Relaxed structures: Pt3In2

In Pt3In2, one In atom in 16 (site 2 of 3) was replaced by Na, Hf or Ta. All runs used one cell of 40 atoms, in which the atoms and the lattice relaxed.

Na substituting for In (site 2 of 3) in Pt3In2 (P63/mmc), 1 in 16, relaxed in r2SCAN:
{"group": "P-6m2", "cell": {"a": 5.602, "c": 27.808}, "sites": [["In", "1b", 0, 0, 0.5], ["In", "1e", "2/3", "1/3", 0], ["In", "1f", "2/3", "1/3", 0.5], ["In", "2g", 0, 0, 0.1663], ["In", "2g", 0, 0, 0.3347], ["In", "2h", "1/3", "2/3", 0.0831], ["In", "2h", "1/3", "2/3", 0.2511], ["In", "2h", "1/3", "2/3", 0.4161], ["In", "2i", "2/3", "1/3", 0.2507], ["Na", "1a", 0, 0, 0], ["Pt", "6n", 0.3353, 0.1677, 0.4208], ["Pt", "6n", 0.3375, 0.1688, 0.0824], ["Pt", "6n", 0.5003, 0.0006, 0.1722], ["Pt", "6n", 0.5012, 0.0024, 0.3303]]}

Na substituting for In (site 2 of 3) in Pt3In2 (P63/mmc), 1 in 16, relaxed in PBEsol:
{"group": "P-6m2", "cell": {"a": 5.573, "c": 27.576}, "sites": [["In", "1b", 0, 0, 0.5], ["In", "1e", "2/3", "1/3", 0], ["In", "1f", "2/3", "1/3", 0.5], ["In", "2g", 0, 0, 0.168], ["In", "2g", 0, 0, 0.3332], ["In", "2h", "1/3", "2/3", 0.0816], ["In", "2h", "1/3", "2/3", 0.2512], ["In", "2h", "1/3", "2/3", 0.4177], ["In", "2i", "2/3", "1/3", 0.2507], ["Na", "1a", 0, 0, 0], ["Pt", "6n", 0.3349, 0.1674, 0.42], ["Pt", "6n", 0.3369, 0.1684, 0.0833], ["Pt", "6n", 0.5001, 0.0002, 0.1714], ["Pt", "6n", 0.5009, 0.0019, 0.3311]]}

Na substituting for In (site 2 of 3) in Pt3In2 (P63/mmc), 1 in 16, relaxed in HSE06:
{"group": "P-6m2", "cell": {"a": 5.6, "c": 27.731}, "sites": [["In", "1b", 0, 0, 0.5], ["In", "1e", "2/3", "1/3", 0], ["In", "1f", "2/3", "1/3", 0.5], ["In", "2g", 0, 0, 0.1665], ["In", "2g", 0, 0, 0.3343], ["In", "2h", "1/3", "2/3", 0.083], ["In", "2h", "1/3", "2/3", 0.2511], ["In", "2h", "1/3", "2/3", 0.4164], ["In", "2i", "2/3", "1/3", 0.2507], ["Na", "1a", 0, 0, 0], ["Pt", "6n", 0.3352, 0.1676, 0.4205], ["Pt", "6n", 0.3381, 0.169, 0.0827], ["Pt", "6n", 0.5003, 0.0006, 0.172], ["Pt", "6n", 0.5012, 0.0023, 0.3305]]}

Hf substituting for In (site 2 of 3) in Pt3In2 (P63/mmc), 1 in 16, relaxed in r2SCAN:
{"group": "P-6m2", "cell": {"a": 5.61, "c": 27.752}, "sites": [["Hf", "1a", 0, 0, 0], ["In", "1b", 0, 0, 0.5], ["In", "1e", "2/3", "1/3", 0], ["In", "1f", "2/3", "1/3", 0.5], ["In", "2g", 0, 0, 0.166], ["In", "2g", 0, 0, 0.3346], ["In", "2h", "1/3", "2/3", 0.0856], ["In", "2h", "1/3", "2/3", 0.2509], ["In", "2h", "1/3", "2/3", 0.4164], ["In", "2i", "2/3", "1/3", 0.2509], ["Pt", "6n", 0.3352, 0.1676, 0.0782], ["Pt", "6n", 0.3353, 0.1676, 0.4206], ["Pt", "6n", 0.501, 0.0021, 0.3301], ["Pt", "6n", 0.5012, 0.0024, 0.1713]]}

Hf substituting for In (site 2 of 3) in Pt3In2 (P63/mmc), 1 in 16, relaxed in PBEsol:
{"group": "P-6m2", "cell": {"a": 5.581, "c": 27.501}, "sites": [["Hf", "1a", 0, 0, 0], ["In", "1b", 0, 0, 0.5], ["In", "1e", "2/3", "1/3", 0], ["In", "1f", "2/3", "1/3", 0.5], ["In", "2g", 0, 0, 0.1673], ["In", "2g", 0, 0, 0.3329], ["In", "2h", "1/3", "2/3", 0.0836], ["In", "2h", "1/3", "2/3", 0.2507], ["In", "2h", "1/3", "2/3", 0.4177], ["In", "2i", "2/3", "1/3", 0.2506], ["Pt", "6n", 0.3348, 0.1674, 0.4197], ["Pt", "6n", 0.3352, 0.1676, 0.0792], ["Pt", "6n", 0.5008, 0.0016, 0.3308], ["Pt", "6n", 0.5009, 0.0018, 0.1702]]}

Hf substituting for In (site 2 of 3) in Pt3In2 (P63/mmc), 1 in 16, relaxed in HSE06:
{"group": "P-6m2", "cell": {"a": 5.606, "c": 27.667}, "sites": [["Hf", "1a", 0, 0, 0], ["In", "1b", 0, 0, 0.5], ["In", "1e", "2/3", "1/3", 0], ["In", "1f", "2/3", "1/3", 0.5], ["In", "2g", 0, 0, 0.1662], ["In", "2g", 0, 0, 0.3341], ["In", "2h", "1/3", "2/3", 0.0849], ["In", "2h", "1/3", "2/3", 0.2508], ["In", "2h", "1/3", "2/3", 0.4166], ["In", "2i", "2/3", "1/3", 0.2507], ["Pt", "6n", 0.3351, 0.1676, 0.4202], ["Pt", "6n", 0.3356, 0.1678, 0.0785], ["Pt", "6n", 0.501, 0.0021, 0.3302], ["Pt", "6n", 0.501, 0.0021, 0.1709]]}

Ta substituting for In (site 2 of 3) in Pt3In2 (P63/mmc), 1 in 16, relaxed in r2SCAN:
{"group": "P-6m2", "cell": {"a": 5.609, "c": 27.649}, "sites": [["In", "1b", 0, 0, 0.5], ["In", "1e", "2/3", "1/3", 0], ["In", "1f", "2/3", "1/3", 0.5], ["In", "2g", 0, 0, 0.1662], ["In", "2g", 0, 0, 0.334], ["In", "2h", "1/3", "2/3", 0.0852], ["In", "2h", "1/3", "2/3", 0.2499], ["In", "2h", "1/3", "2/3", 0.4162], ["In", "2i", "2/3", "1/3", 0.2503], ["Pt", "6n", 0.3315, 0.1658, 0.0763], ["Pt", "6n", 0.3354, 0.1677, 0.4202], ["Pt", "6n", 0.5009, 0.0017, 0.3295], ["Pt", "6n", 0.5018, 0.0035, 0.1697], ["Ta", "1a", 0, 0, 0]]}

Ta substituting for In (site 2 of 3) in Pt3In2 (P63/mmc), 1 in 16, relaxed in PBEsol:
{"group": "P-6m2", "cell": {"a": 5.581, "c": 27.397}, "sites": [["In", "1b", 0, 0, 0.5], ["In", "1e", "2/3", "1/3", 0], ["In", "1f", "2/3", "1/3", 0.5], ["In", "2g", 0, 0, 0.1673], ["In", "2g", 0, 0, 0.3324], ["In", "2h", "1/3", "2/3", 0.0829], ["In", "2h", "1/3", "2/3", 0.2496], ["In", "2h", "1/3", "2/3", 0.4176], ["In", "2i", "2/3", "1/3", 0.25], ["Pt", "6n", 0.3317, 0.1659, 0.0772], ["Pt", "6n", 0.3349, 0.1674, 0.4193], ["Pt", "6n", 0.5007, 0.0014, 0.3301], ["Pt", "6n", 0.5014, 0.0028, 0.1686], ["Ta", "1a", 0, 0, 0]]}

Ta substituting for In (site 2 of 3) in Pt3In2 (P63/mmc), 1 in 16, relaxed in HSE06:
{"group": "P-6m2", "cell": {"a": 5.603, "c": 27.572}, "sites": [["In", "1b", 0, 0, 0.5], ["In", "1e", "2/3", "1/3", 0], ["In", "1f", "2/3", "1/3", 0.5], ["In", "2g", 0, 0, 0.1664], ["In", "2g", 0, 0, 0.3336], ["In", "2h", "1/3", "2/3", 0.0844], ["In", "2h", "1/3", "2/3", 0.2497], ["In", "2h", "1/3", "2/3", 0.4164], ["In", "2i", "2/3", "1/3", 0.2501], ["Pt", "6n", 0.3315, 0.1657, 0.0764], ["Pt", "6n", 0.3352, 0.1676, 0.4199], ["Pt", "6n", 0.5008, 0.0017, 0.3296], ["Pt", "6n", 0.5016, 0.0033, 0.1692], ["Ta", "1a", 0, 0, 0]]}
